Crystal record: YBiS (P4/nmm)

This crystal was derived from YAsS (Pnma) by replacing As by Bi.

PBEsol: plane-wave DFT (our DFT code), gave the structure
PET-OMAD-S: machine-learned potential, relaxed for itself
r2SCAN: meta-GGA DFT (VASP), relaxed for itself

Computing times, on virtual CPUs of a shared AMD EPYC server
Method | k-points | One run
PBEsol (our DFT code) | 2×9×8 | 61 s on 1 CPU
r2SCAN (VASP) | 2×9×8 | not given
HSE06 (VASP) | 2×8×8 | not given
PET-OMAD-S | n/a | under 1 s on 1 CPU
One run is the wall time to compute the 12-atom cell from scratch, at fixed geometry with those k-points, plus any analysis of its bands, orbitals and charges, which differs between methods. HSE06 (VASP) takes its exact exchange from every second k-point along each axis.

The formation energy's elemental references include the S8 molecule. The density of states is a broadened average over interpolated bands, and can be 20% or more from the value at the Fermi level itself.

The crystal is tetragonal (P4/nmm). Its 12-atom cell in extended XYZ format, in Å:
12
Lattice="17.1577 0 0 0 4.1583 0 0 0 4.1583" pbc="T T T"
S 5.385 1.04 1.04
S 11.773 3.119 3.119
S 3.194 3.119 3.119
S 13.964 1.04 1.04
Bi 0 1.04 3.119
Bi 0 3.119 1.04
Bi 8.579 3.119 1.04
Bi 8.579 1.04 3.119
Y 2.709 1.04 1.04
Y 14.448 3.119 3.119
Y 5.87 3.119 3.119
Y 11.288 1.04 1.04

Property | PBEsol | PET-OMAD-S | r2SCAN
Formation energy (eV/atom) | −1.312 | −1.311 | −1.450
Volume per atom (Å³) | 24.72 | 24.73 | 25.61
Bulk modulus (GPa) | 72 | 70 | n/a
Density of states within 0.4 eV of E_F (states/eV per atom) | 0.13 | n/a | 0.07
Shear modulus (GPa) | 36 | 34 | n/a
Debye temperature from elasticity (K) | 252 | 246 | n/a

It has no band gap in PBEsol, and the states at the Fermi level are mainly Bi p and Y d.

At 0 K, PBEsol finds no imaginary vibration at the zone centre, though r2SCAN finds it unstable, with imaginary vibration at the zone centre (down to 66i cm⁻¹).